Relaxed structures: TiSnS4

Shear strain was applied to TiSnS4 between [010] and [001]. The strain is the decrease of the right angle between them, in hundredths of a radian. Indices refer to the conventional cell of the ordered crystal (Imma). Only the atoms relaxed in the strained cells.

TiSnS4 (Imma), +1.8% shear strain between [010] and [001], relaxed in PBEsol (VASP):
{"group": "C2/m", "cell": {"a": 12.405, "b": 6.853, "c": 7.305, "beta": 125.04}, "sites": [["S", "4i", 0.243, 0, 0.7263], ["S", "4i", 0.2447, 0, 0.2616], ["S", "8j", 0.0073, 0.2417, 0.2574], ["Sn", "2b", 0, 0.5, 0], ["Sn", "2d", 0, 0.5, 0.5], ["Ti", "4f", 0.25, 0.25, 0.5]]}

TiSnS4 (Imma), +3.6% shear strain between [010] and [001], relaxed in PBEsol (VASP):
{"group": "C2/m", "cell": {"a": 12.298, "b": 6.853, "c": 7.306, "beta": 124.35}, "sites": [["S", "4i", 0.2421, 0, 0.7256], ["S", "4i", 0.2455, 0, 0.2625], ["S", "8j", 0.0074, 0.2417, 0.2576], ["Sn", "2b", 0, 0.5, 0], ["Sn", "2d", 0, 0.5, 0.5], ["Ti", "4f", 0.25, 0.25, 0.5]]}

TiSnS4 (Imma), +5.4% shear strain between [010] and [001], relaxed in PBEsol (VASP):
{"group": "C2/m", "cell": {"a": 12.192, "b": 6.853, "c": 7.307, "beta": 123.67}, "sites": [["S", "4i", 0.2415, 0, 0.7252], ["S", "4i", 0.2462, 0, 0.2634], ["S", "8j", 0.0075, 0.2415, 0.2581], ["Sn", "2b", 0, 0.5, 0], ["Sn", "2d", 0, 0.5, 0.5], ["Ti", "4f", 0.25, 0.25, 0.5]]}
